Relaxed structures: Mg2Cd2Se3Te

In Mg2Cd2Se3Te, every Mg atom was replaced by Be or Zn. Each began in the structure of Mg2Cd2Se3Te, and the atoms and the lattice relaxed within its symmetry.

Mg2Cd2Se3Te (Pm), relaxed in PBEsol (our DFT code):
{"group": "Pm", "cell": {"a": 7.024, "b": 4.342, "c": 7.51, "beta": 90.01}, "sites": [["Cd", "1a", 0.0113, 0, 0.3206], ["Cd", "1b", 0.0105, 0.5, 0.8471], ["Mg", "1a", 0.4682, 0, 0.6654], ["Mg", "1b", 0.5028, 0.5, 0.1671], ["Se", "1a", 0.3872, 0, 0.3271], ["Se", "1b", 0.385, 0.5, 0.8384], ["Se", "1b", 0.8722, 0.5, 0.17], ["Te", "1a", 0.8661, 0, 0.6643]]}

Mg2Cd2Se3Te (Pm), relaxed in optB88-vdW (VASP):
{"group": "Pm", "cell": {"a": 7.139, "b": 4.374, "c": 7.564, "beta": 90.02}, "sites": [["Cd", "1a", 0.0125, 0, 0.3212], ["Cd", "1b", 0.0121, 0.5, 0.8474], ["Mg", "1a", 0.4705, 0, 0.6651], ["Mg", "1b", 0.5024, 0.5, 0.1666], ["Se", "1a", 0.3888, 0, 0.3271], ["Se", "1b", 0.3868, 0.5, 0.8376], ["Se", "1b", 0.8672, 0.5, 0.1703], ["Te", "1a", 0.8631, 0, 0.6648]]}

Mg2Cd2Se3Te (Pm), relaxed in SG4 (VASP):
{"group": "Pm", "cell": {"a": 7.011, "b": 4.344, "c": 7.511, "beta": 90.01}, "sites": [["Cd", "1a", 0.0115, 0, 0.3208], ["Cd", "1b", 0.0106, 0.5, 0.8473], ["Mg", "1a", 0.467, 0, 0.6651], ["Mg", "1b", 0.5025, 0.5, 0.167], ["Se", "1a", 0.3886, 0, 0.3268], ["Se", "1b", 0.3864, 0.5, 0.8382], ["Se", "1b", 0.8714, 0.5, 0.1704], ["Te", "1a", 0.8653, 0, 0.6644]]}

Be2Cd2Se3Te (Pm), relaxed in PBEsol (our DFT code):
{"group": "Pm", "cell": {"a": 6.816, "b": 3.995, "c": 6.891, "beta": 90.08}, "sites": [["Be", "1a", 0.4833, 0, 0.6657], ["Be", "1b", 0.5053, 0.5, 0.165], ["Cd", "1a", 0.0216, 0, 0.3175], ["Cd", "1b", 0.0243, 0.5, 0.8514], ["Se", "1a", 0.4034, 0, 0.3283], ["Se", "1b", 0.4026, 0.5, 0.8359], ["Se", "1b", 0.8289, 0.5, 0.1718], ["Te", "1a", 0.8339, 0, 0.6645]]}

Be2Cd2Se3Te (Pm), relaxed in optB88-vdW (VASP):
{"group": "Pm", "cell": {"a": 6.93, "b": 4.045, "c": 6.972, "beta": 90.1}, "sites": [["Be", "1a", 0.4847, 0, 0.6653], ["Be", "1b", 0.5066, 0.5, 0.1646], ["Cd", "1a", 0.0216, 0, 0.3184], ["Cd", "1b", 0.0247, 0.5, 0.851], ["Se", "1a", 0.4035, 0, 0.3283], ["Se", "1b", 0.4029, 0.5, 0.8355], ["Se", "1b", 0.8267, 0.5, 0.1717], ["Te", "1a", 0.8328, 0, 0.6651]]}

Be2Cd2Se3Te (Pm), relaxed in SG4 (VASP):
{"group": "Pm", "cell": {"a": 6.83, "b": 3.984, "c": 6.868, "beta": 90.09}, "sites": [["Be", "1a", 0.4828, 0, 0.6655], ["Be", "1b", 0.5047, 0.5, 0.1648], ["Cd", "1a", 0.023, 0, 0.3174], ["Cd", "1b", 0.0255, 0.5, 0.8519], ["Se", "1a", 0.4043, 0, 0.328], ["Se", "1b", 0.4035, 0.5, 0.8356], ["Se", "1b", 0.827, 0.5, 0.1724], ["Te", "1a", 0.8327, 0, 0.6645]]}

Zn2Cd2Se3Te (Pm), relaxed in r2SCAN (our DFT code):
{"group": "Pm", "cell": {"a": 7.032, "b": 4.229, "c": 7.311, "beta": 90.04}, "sites": [["Cd", "1a", 0.014, 0, 0.3191], ["Cd", "1b", 0.0154, 0.5, 0.849], ["Se", "1a", 0.3913, 0, 0.3282], ["Se", "1b", 0.3896, 0.5, 0.8369], ["Se", "1b", 0.8541, 0.5, 0.1704], ["Te", "1a", 0.8541, 0, 0.6644], ["Zn", "1a", 0.4814, 0, 0.6657], ["Zn", "1b", 0.5035, 0.5, 0.1662]]}

Zn2Cd2Se3Te (Pm), relaxed in optB88-vdW (VASP):
{"group": "Pm", "cell": {"a": 7.099, "b": 4.261, "c": 7.37, "beta": 90.0}, "sites": [["Cd", "1a", 0.0147, 0, 0.3202], ["Cd", "1b", 0.0153, 0.5, 0.8492], ["Se", "1a", 0.3912, 0, 0.3277], ["Se", "1b", 0.3892, 0.5, 0.8364], ["Se", "1b", 0.8545, 0.5, 0.1711], ["Te", "1a", 0.8539, 0, 0.6649], ["Zn", "1a", 0.4813, 0, 0.665], ["Zn", "1b", 0.5034, 0.5, 0.1656]]}

Zn2Cd2Se3Te (Pm), relaxed in SG4 (VASP):
{"group": "Pm", "cell": {"a": 6.975, "b": 4.2, "c": 7.256, "beta": 90.02}, "sites": [["Cd", "1a", 0.0152, 0, 0.3196], ["Cd", "1b", 0.0153, 0.5, 0.8493], ["Se", "1a", 0.3924, 0, 0.3276], ["Se", "1b", 0.3902, 0.5, 0.8364], ["Se", "1b", 0.8544, 0.5, 0.1715], ["Te", "1a", 0.8534, 0, 0.6646], ["Zn", "1a", 0.4796, 0, 0.6652], ["Zn", "1b", 0.5029, 0.5, 0.1657]]}
